Relaxed structures: MgCdSi

In MgCdSi, every Si atom was replaced by Ga or Ge. Each began in the structure of MgCdSi, and the atoms and the lattice relaxed within its symmetry.

MgCdGa (I-4m2), held on the lattice of MgCdSi, relaxed in PBEsol (GPAW):
{"group": "I-4m2", "cell": {"a": 4.815, "c": 5.578}, "sites": [["Cd", "2c", 0, 0.5, 0.25], ["Ga", "2d", 0, 0.5, 0.75], ["Mg", "2b", 0, 0, 0.5]]}
